Relaxed structures: W2Mo2S5Se3

Sheets with different numbers of (100) layers were taken from layered W2Mo2S5Se3, stacked as in the bulk. Indices refer to the conventional cell of the ordered crystal (Cm). Each sheet stands free in vacuum, and its atoms and in-plane lattice relaxed.

W2Mo2S5Se3 (Cm), relaxed in PBE+D3(BJ) (VASP):
{"group": "Cm", "cell": {"a": 12.464, "b": 3.204, "c": 11.076, "beta": 97.84}, "sites": [["Mo", "2a", 0.4969, 0.5, 0.9999], ["Mo", "2a", 0.4987, 0.5, 0.497], ["S", "2a", 0.1201, 0.5, 0.9354], ["S", "2a", 0.1249, 0.5, 0.4358], ["S", "2a", 0.3717, 0, 0.3971], ["S", "2a", 0.3739, 0.5, 0.6444], ["S", "2a", 0.3745, 0.5, 0.1497], ["Se", "2a", 0.1367, 0, 0.6867], ["Se", "2a", 0.138, 0, 0.1876], ["Se", "2a", 0.3568, 0, 0.8957], ["W", "2a", 0.4969, 0, 0.7495], ["W", "2a", 0.4988, 0, 0.2524]]}

A sheet of W2Mo2S5Se3 (Cm), 1 layer, relaxed in PBE+D3(BJ) (VASP):
12
Lattice="11.0776 0 0 0 3.2054 0 0 0 16.4722" pbc="T T F"
Se 1.776 0 6.483
S 7.31 0 6.698
S 4.582 1.603 6.706
S 10.047 1.603 6.712
W 3.626 0 8.225
Mo 0.852 1.603 8.216
W 9.134 0 8.257
Mo 6.416 1.603 8.266
S 1.775 0 9.743
S 7.317 0 9.82
Se 4.539 1.603 9.969
Se 10.097 1.603 9.974

A sheet of W2Mo2S5Se3 (Cm), 2 layers, relaxed in PBE+D3(BJ) (VASP):
24
Lattice="11.0747 0 0 0 3.2048 0 0 0 22.6454" pbc="T T F"
Se 1.782 0 6.465
S 7.316 0 6.676
S 4.587 1.602 6.688
S 10.051 1.602 6.691
W 3.631 0 8.208
W 9.138 0 8.238
Mo 0.856 1.602 8.197
Mo 6.425 1.602 8.243
S 1.777 0 9.722
S 7.322 0 9.801
Se 4.554 1.602 9.942
Se 10.099 1.602 9.952
Se 2.609 1.602 12.688
S 5.423 0 12.899
S 10.901 0 12.911
S 8.156 1.602 12.88
Mo 1.698 0 14.424
Mo 7.262 0 14.449
W 4.468 1.602 14.418
W 9.977 1.602 14.447
S 2.625 1.602 15.947
S 8.158 1.602 16.004
Se 5.389 0 16.156
Se 10.933 0 16.17
